Relaxed structures: TeO3

A uniaxial stress strained TeO3 along [0001]. Positive strain is tensile. The atoms and the rest of the lattice relaxed, so that the only stress is the imposed one.

TeO3 (R-3c), -1.6% uniaxial strain along [0001], relaxed in r2SCAN (VASP):
{"group": "R-3c", "cell": {"a": 4.971, "c": 12.852}, "sites": [["O", "18e", 0, 0.366, 0.75], ["Te", "6b", 0, 0, 0]]}

TeO3 (R-3c), -1.6% uniaxial strain along [0001], relaxed in PBEsol (Quantum ESPRESSO):
{"group": "R-3c", "cell": {"a": 5.009, "c": 12.984}, "sites": [["O", "18e", 0, 0.3561, 0.25], ["Te", "6b", 0, 0, 0]]}

TeO3 (R-3c), -1.6% uniaxial strain along [0001], relaxed in r2SCAN+D3(BJ) (VASP):
{"group": "R-3c", "cell": {"a": 4.941, "c": 12.842}, "sites": [["O", "18e", 0, 0.3627, 0.25], ["Te", "6b", 0, 0, 0]]}

TeO3 (R-3c), -0.8% uniaxial strain along [0001], relaxed in r2SCAN (VASP):
{"group": "R-3c", "cell": {"a": 4.954, "c": 12.957}, "sites": [["O", "18e", 0, 0.3653, 0.75], ["Te", "6b", 0, 0, 0]]}

TeO3 (R-3c), -0.8% uniaxial strain along [0001], relaxed in PBEsol (Quantum ESPRESSO):
{"group": "R-3c", "cell": {"a": 4.991, "c": 13.09}, "sites": [["O", "18e", 0, 0.3554, 0.75], ["Te", "6b", 0, 0, 0]]}

TeO3 (R-3c), -0.8% uniaxial strain along [0001], relaxed in r2SCAN+D3(BJ) (VASP):
{"group": "R-3c", "cell": {"a": 4.922, "c": 12.946}, "sites": [["O", "18e", 0, 0.3619, 0.75], ["Te", "6b", 0, 0, 0]]}

TeO3 (R-3c), +0.8% uniaxial strain along [0001], relaxed in r2SCAN (VASP):
{"group": "R-3c", "cell": {"a": 4.918, "c": 13.166}, "sites": [["O", "18e", 0, 0.3637, 0.25], ["Te", "6b", 0, 0, 0]]}

TeO3 (R-3c), +0.8% uniaxial strain along [0001], relaxed in PBEsol (Quantum ESPRESSO):
{"group": "R-3c", "cell": {"a": 4.956, "c": 13.301}, "sites": [["O", "18e", 0, 0.3539, 0.25], ["Te", "6b", 0, 0, 0]]}

TeO3 (R-3c), +0.8% uniaxial strain along [0001], relaxed in r2SCAN+D3(BJ) (VASP):
{"group": "R-3c", "cell": {"a": 4.888, "c": 13.155}, "sites": [["O", "18e", 0, 0.3604, 0.75], ["Te", "6b", 0, 0, 0]]}

TeO3 (R-3c), +1.6% uniaxial strain along [0001], relaxed in r2SCAN (VASP):
{"group": "R-3c", "cell": {"a": 4.902, "c": 13.27}, "sites": [["O", "18e", 0, 0.3629, 0.25], ["Te", "6b", 0, 0, 0]]}

TeO3 (R-3c), +1.6% uniaxial strain along [0001], relaxed in PBEsol (Quantum ESPRESSO):
{"group": "R-3c", "cell": {"a": 4.938, "c": 13.406}, "sites": [["O", "18e", 0, 0.3532, 0.75], ["Te", "6b", 0, 0, 0]]}

TeO3 (R-3c), +1.6% uniaxial strain along [0001], relaxed in r2SCAN+D3(BJ) (VASP):
{"group": "R-3c", "cell": {"a": 4.871, "c": 13.259}, "sites": [["O", "18e", 0, 0.3597, 0.75], ["Te", "6b", 0, 0, 0]]}

TeO3 (R-3c), +1.6% uniaxial strain along [0001], other dimensions held, relaxed in r2SCAN (VASP):
{"group": "R-3c", "cell": {"a": 4.936, "c": 13.27}, "sites": [["O", "18e", 0, 0.3666, 0.75], ["Te", "6b", 0, 0, 0]]}

TeO3 (R-3c), +1.6% uniaxial strain along [0001], other dimensions held, relaxed in PBEsol (Quantum ESPRESSO):
{"group": "R-3c", "cell": {"a": 4.974, "c": 13.406}, "sites": [["O", "18e", 0, 0.3567, 0.25], ["Te", "6b", 0, 0, 0]]}

TeO3 (R-3c), +1.6% uniaxial strain along [0001], other dimensions held, relaxed in r2SCAN+D3(BJ) (VASP):
{"group": "R-3c", "cell": {"a": 4.905, "c": 13.259}, "sites": [["O", "18e", 0, 0.3632, 0.75], ["Te", "6b", 0, 0, 0]]}
